Relaxed structures: HfSnSe2Te2

One point defect at a time was put into HfSnSe2Te2: Sn-on-Se antisite; Te-on-Sn antisite; Sn-on-Hf antisite. The perfect cell has 24 atoms. Its lattice was held, and the atoms relaxed.

HfSnSe2Te2 (P-3m1), relaxed in rVV10:
{"group": "P-3m1", "cell": {"a": 3.959, "c": 12.887}, "sites": [["Hf", "1a", 0, 0, 0], ["Se", "2d", "1/3", "2/3", 0.6247], ["Sn", "1b", 0, 0, 0.5], ["Te", "2d", "1/3", "2/3", 0.1398]]}

A neutral Sn-on-Se antisite in HfSnSe2Te2 (P-3m1), 24-atom cell, relaxed in r2SCAN+D3(BJ):
{"group": "P3m1", "cell": {"a": 7.784, "c": 12.971}, "sites": [["Hf", "1b", "1/3", "2/3", 0.0002], ["Hf", "3d", 0.3333, 0.1667, 0.9999], ["Se", "1c", "2/3", "1/3", 0.6197], ["Se", "3d", 0.0045, 0.5023, 0.3794], ["Se", "3d", 0.1715, 0.343, 0.6263], ["Sn", "1a", 0, 0, 0.3402], ["Sn", "1b", "1/3", "2/3", 0.4995], ["Sn", "3d", 0.3306, 0.1653, 0.5056], ["Te", "1a", 0, 0, 0.8627], ["Te", "1c", "2/3", "1/3", 0.1376], ["Te", "3d", 0.0016, 0.5008, 0.8639], ["Te", "3d", 0.1659, 0.3319, 0.1383]]}

A neutral Sn-on-Se antisite in HfSnSe2Te2 (P-3m1), 24-atom cell, relaxed in rVV10:
{"group": "P3m1", "cell": {"a": 7.919, "c": 12.887}, "sites": [["Hf", "1b", "1/3", "2/3", 0.9986], ["Hf", "3d", 0.3332, 0.1666, 0.9986], ["Se", "1c", "2/3", "1/3", 0.6273], ["Se", "3d", 0.0024, 0.5012, 0.3747], ["Se", "3d", 0.1728, 0.3456, 0.6319], ["Sn", "1a", 0, 0, 0.3355], ["Sn", "1b", "1/3", "2/3", 0.4971], ["Sn", "3d", 0.3315, 0.1657, 0.5088], ["Te", "1a", 0, 0, 0.8586], ["Te", "1c", "2/3", "1/3", 0.1387], ["Te", "3d", 0.0024, 0.5012, 0.8608], ["Te", "3d", 0.166, 0.332, 0.1399]]}

A neutral Te-on-Sn antisite in HfSnSe2Te2 (P-3m1), 24-atom cell, relaxed in r2SCAN+D3(BJ):
{"group": "P-3m1", "cell": {"a": 7.784, "c": 12.971}, "sites": [["Hf", "1a", 0, 0, 0], ["Hf", "3e", 0, 0.5, 0], ["Se", "2d", "1/3", "2/3", 0.6197], ["Se", "6i", 0.1714, 0.3429, 0.3771], ["Sn", "3f", 0, 0.5, 0.5], ["Te", "1b", 0, 0, 0.5], ["Te", "2d", "1/3", "2/3", 0.1369], ["Te", "6i", 0.1667, 0.3334, 0.8628]]}

A neutral Te-on-Sn antisite in HfSnSe2Te2 (P-3m1), 24-atom cell, relaxed in rVV10:
{"group": "P-3m1", "cell": {"a": 7.919, "c": 12.887}, "sites": [["Hf", "1a", 0, 0, 0], ["Hf", "3e", 0, 0.5, 0], ["Se", "2d", "1/3", "2/3", 0.6244], ["Se", "6i", 0.1709, 0.3418, 0.3723], ["Sn", "3f", 0, 0.5, 0.5], ["Te", "1b", 0, 0, 0.5], ["Te", "2d", "1/3", "2/3", 0.1395], ["Te", "6i", 0.1667, 0.3334, 0.8602]]}

A neutral Sn-on-Hf antisite in HfSnSe2Te2 (P-3m1), 24-atom cell, relaxed in r2SCAN+D3(BJ):
{"group": "P-3m1", "cell": {"a": 7.784, "c": 12.971}, "sites": [["Hf", "3e", 0, 0.5, 0], ["Se", "2d", "1/3", "2/3", 0.6204], ["Se", "6i", 0.1667, 0.3335, 0.3804], ["Sn", "1a", 0, 0, 0], ["Sn", "1b", 0, 0, 0.5], ["Sn", "3f", 0, 0.5, 0.5], ["Te", "2d", "1/3", "2/3", 0.1377], ["Te", "6i", 0.1712, 0.3425, 0.861]]}

A neutral Sn-on-Hf antisite in HfSnSe2Te2 (P-3m1), 24-atom cell, relaxed in rVV10:
{"group": "P-3m1", "cell": {"a": 7.919, "c": 12.887}, "sites": [["Hf", "3e", 0, 0.5, 0], ["Se", "2d", "1/3", "2/3", 0.6253], ["Se", "6i", 0.1667, 0.3334, 0.3755], ["Sn", "1a", 0, 0, 0], ["Sn", "1b", 0, 0, 0.5], ["Sn", "3f", 0, 0.5, 0.5], ["Te", "2d", "1/3", "2/3", 0.1409], ["Te", "6i", 0.1736, 0.3473, 0.8573]]}
